Relaxed structures: H2NiO2

In H2NiO2, every Ni atom was replaced by Mg, Fe or Co. Each began in the structure of H2NiO2, and the atoms and the lattice relaxed within its symmetry.

H2NiO2 (P-3m1), spin-polarized, relaxed in rVV10 (VASP):
{"group": "P-3m1", "cell": {"a": 3.178, "c": 4.483}, "sites": [["H", "2d", "1/3", "2/3", 0.5573], ["Ni", "1a", 0, 0, 0], ["O", "2d", "1/3", "2/3", 0.7755]]}

H2NiO2 (P-3m1), spin-polarized, relaxed in r2SCAN+rVV10 (our DFT code):
{"group": "P-3m1", "cell": {"a": 3.117, "c": 4.451}, "sites": [["H", "2d", "1/3", "2/3", 0.5575], ["Ni", "1a", 0, 0, 0], ["O", "2d", "1/3", "2/3", 0.7742]]}

H2MgO2 (P-3m1), relaxed in rVV10 (VASP):
{"group": "P-3m1", "cell": {"a": 3.17, "c": 4.659}, "sites": [["H", "2d", "1/3", "2/3", 0.5672], ["Mg", "1a", 0, 0, 0], ["O", "2d", "1/3", "2/3", 0.7761]]}

H2FeO2 (P-3m1), spin-polarized, relaxed in rVV10 (VASP):
{"group": "P-3m1", "cell": {"a": 3.24, "c": 4.586}, "sites": [["Fe", "1a", 0, 0, 0], ["H", "2d", "1/3", "2/3", 0.5542], ["O", "2d", "1/3", "2/3", 0.7673]]}

H2FeO2 (P-3m1), spin-polarized, relaxed in LDA+U (our DFT code):
{"group": "P-3m1", "cell": {"a": 3.207, "c": 4.345}, "sites": [["Fe", "1a", 0, 0, 0], ["H", "2d", "1/3", "2/3", 0.5399], ["O", "2d", "1/3", "2/3", 0.7654]]}
